Relaxed structures: Rh8Al

Films of Rh8Al with (110) faces were cut to different thicknesses. Each has the bulk's composition, and bare surfaces. Indices refer to the conventional cell of the ordered crystal (I4/mmm). On the cubic axes of the simpler crystal in which Al and Rh aren't told apart, (110) is of the type {100}. The in-plane lattice was held at the bulk's, and all atoms relaxed.

The (110) surface of Rh8Al (I4/mmm), 5.7 Å film, relaxed in r2SCAN:
9
Lattice="3.8087 0 0 -1.9043 5.6961 0 0 0 16.8055" pbc="T T F"
Rh 0 0 6.601
Rh 1.904 1.867 6.603
Rh 0 3.829 6.603
Al 1.904 0 8.403
Rh 0 1.88 8.403
Rh 1.904 3.816 8.403
Rh 0 0 10.204
Rh 1.904 1.867 10.202
Rh 0 3.829 10.202

The (110) surface of Rh8Al (I4/mmm), 5.7 Å film, relaxed in PBEsol:
9
Lattice="3.7925 0 0 -1.8962 5.6685 0 0 0 16.8055" pbc="T T F"
Rh 0 0 6.611
Rh 1.896 1.857 6.605
Rh 0 3.812 6.605
Al 1.896 0 8.403
Rh 0 1.885 8.403
Rh 1.896 3.783 8.403
Rh 0 0 10.195
Rh 1.896 1.857 10.2
Rh 0 3.812 10.2

The (110) surface of Rh8Al (I4/mmm), 11.3 Å film, relaxed in r2SCAN:
18
Lattice="3.8087 0 0 -1.9043 5.6961 0 0 0 22.4744" pbc="T T F"
Rh 0 0 6.576
Rh 1.904 1.863 6.583
Rh 0 3.833 6.583
Al 1.904 0 8.417
Rh 0 1.877 8.373
Rh 1.904 3.819 8.373
Rh 0 0 10.286
Rh 1.904 1.904 10.276
Rh 0 3.792 10.276
Rh 1.904 0 12.189
Rh 0 1.904 12.199
Rh 1.904 3.792 12.199
Al 0 0 14.057
Rh 1.904 1.877 14.102
Rh 0 3.819 14.102
Rh 1.904 0 15.898
Rh 0 1.863 15.891
Rh 1.904 3.833 15.891

The (110) surface of Rh8Al (I4/mmm), 11.3 Å film, relaxed in PBEsol:
18
Lattice="3.7925 0 0 -1.8962 5.6685 0 0 0 22.4744" pbc="T T F"
Rh 0 0 6.596
Rh 1.896 1.857 6.6
Rh 0 3.811 6.6
Al 1.896 0 8.426
Rh 0 1.883 8.387
Rh 1.896 3.785 8.387
Rh 0 0 10.295
Rh 1.896 1.894 10.287
Rh 0 3.774 10.287
Rh 1.896 0 12.179
Rh 0 1.894 12.188
Rh 1.896 3.774 12.188
Al 0 0 14.048
Rh 1.896 1.883 14.087
Rh 0 3.785 14.087
Rh 1.896 0 15.878
Rh 0 1.857 15.874
Rh 1.896 3.811 15.874

The (110) surface of Rh8Al (I4/mmm), 17.0 Å film, relaxed in r2SCAN:
27
Lattice="3.8087 0 0 -1.9043 5.6961 0 0 0 28.1432" pbc="T T F"
Rh 0 0 6.557
Rh 1.904 1.865 6.566
Rh 0 3.831 6.566
Al 1.904 0 8.397
Rh 0 1.875 8.356
Rh 1.904 3.821 8.356
Rh 0 0 10.269
Rh 1.904 1.898 10.262
Rh 0 3.798 10.262
Rh 1.904 0 12.162
Rh 0 1.897 12.185
Rh 1.904 3.799 12.185
Al 0 0 14.072
Rh 1.904 1.89 14.072
Rh 0 3.806 14.072
Rh 1.904 0 15.981
Rh 0 1.897 15.958
Rh 1.904 3.799 15.958
Rh 0 0 17.874
Rh 1.904 1.898 17.881
Rh 0 3.798 17.881
Al 1.904 0 19.746
Rh 0 1.875 19.788
Rh 1.904 3.821 19.788
Rh 0 0 21.586
Rh 1.904 1.865 21.577
Rh 0 3.831 21.577

The (110) surface of Rh8Al (I4/mmm), 17.0 Å film, relaxed in PBEsol:
27
Lattice="3.7925 0 0 -1.8962 5.6685 0 0 0 28.1432" pbc="T T F"
Rh 0 0 6.59
Rh 1.896 1.858 6.599
Rh 0 3.811 6.599
Al 1.896 0 8.422
Rh 0 1.88 8.385
Rh 1.896 3.788 8.385
Rh 0 0 10.294
Rh 1.896 1.89 10.287
Rh 0 3.778 10.287
Rh 1.896 0 12.166
Rh 0 1.889 12.191
Rh 1.896 3.78 12.191
Al 0 0 14.072
Rh 1.896 1.892 14.072
Rh 0 3.776 14.072
Rh 1.896 0 15.977
Rh 0 1.889 15.952
Rh 1.896 3.78 15.952
Rh 0 0 17.849
Rh 1.896 1.89 17.856
Rh 0 3.778 17.856
Al 1.896 0 19.722
Rh 0 1.88 19.758
Rh 1.896 3.788 19.758
Rh 1.896 1.858 21.545
Rh 0 3.811 21.545
Rh 0 0 21.553

The (110) surface of Rh8Al (I4/mmm), 22.7 Å film, relaxed in r2SCAN:
36
Lattice="3.8087 0 0 -1.9043 5.6961 0 0 0 33.8121" pbc="T T F"
Rh 0 0 6.542
Rh 1.904 1.865 6.55
Rh 0 3.831 6.55
Rh 0 1.876 8.341
Rh 1.904 3.82 8.341
Al 1.904 0 8.383
Rh 1.904 1.898 10.247
Rh 0 3.798 10.247
Rh 0 0 10.255
Rh 1.904 0 12.148
Rh 0 1.896 12.17
Rh 1.904 3.8 12.17
Al 0 0 14.055
Rh 1.904 1.893 14.055
Rh 0 3.803 14.055
Rh 0 1.893 15.944
Rh 1.904 3.803 15.944
Rh 1.904 0 15.965
Rh 0 0 17.847
Rh 1.904 1.893 17.868
Rh 0 3.803 17.868
Al 1.904 0 19.757
Rh 0 1.893 19.757
Rh 1.904 3.803 19.757
Rh 1.904 1.896 21.642
Rh 0 3.8 21.642
Rh 0 0 21.665
Rh 1.904 0 23.557
Rh 0 1.898 23.565
Rh 1.904 3.798 23.565
Al 0 0 25.429
Rh 1.904 1.876 25.471
Rh 0 3.82 25.471
Rh 1.904 0 27.27
Rh 0 1.865 27.262
Rh 1.904 3.831 27.262

The (110) surface of Rh8Al (I4/mmm), 22.7 Å film, relaxed in PBEsol:
36
Lattice="3.7925 0 0 -1.8962 5.6685 0 0 0 33.8121" pbc="T T F"
Rh 0 0 6.591
Rh 1.896 1.857 6.597
Rh 0 3.811 6.597
Al 1.896 0 8.422
Rh 0 1.88 8.385
Rh 1.896 3.788 8.385
Rh 0 0 10.295
Rh 1.896 1.89 10.285
Rh 0 3.778 10.285
Rh 1.896 0 12.166
Rh 0 1.888 12.19
Rh 1.896 3.781 12.19
Al 0 0 14.07
Rh 1.896 1.895 14.07
Rh 0 3.774 14.07
Rh 1.896 0 15.975
Rh 0 1.886 15.953
Rh 1.896 3.783 15.953
Rh 0 0 17.837
Rh 1.896 1.886 17.859
Rh 0 3.783 17.859
Al 1.896 0 19.742
Rh 0 1.895 19.742
Rh 1.896 3.774 19.742
Rh 0 0 21.646
Rh 1.896 1.888 21.622
Rh 0 3.781 21.622
Rh 1.896 0 23.517
Rh 0 1.89 23.527
Rh 1.896 3.778 23.527
Al 0 0 25.39
Rh 1.896 1.88 25.427
Rh 0 3.788 25.427
Rh 1.896 0 27.221
Rh 0 1.857 27.215
Rh 1.896 3.811 27.215
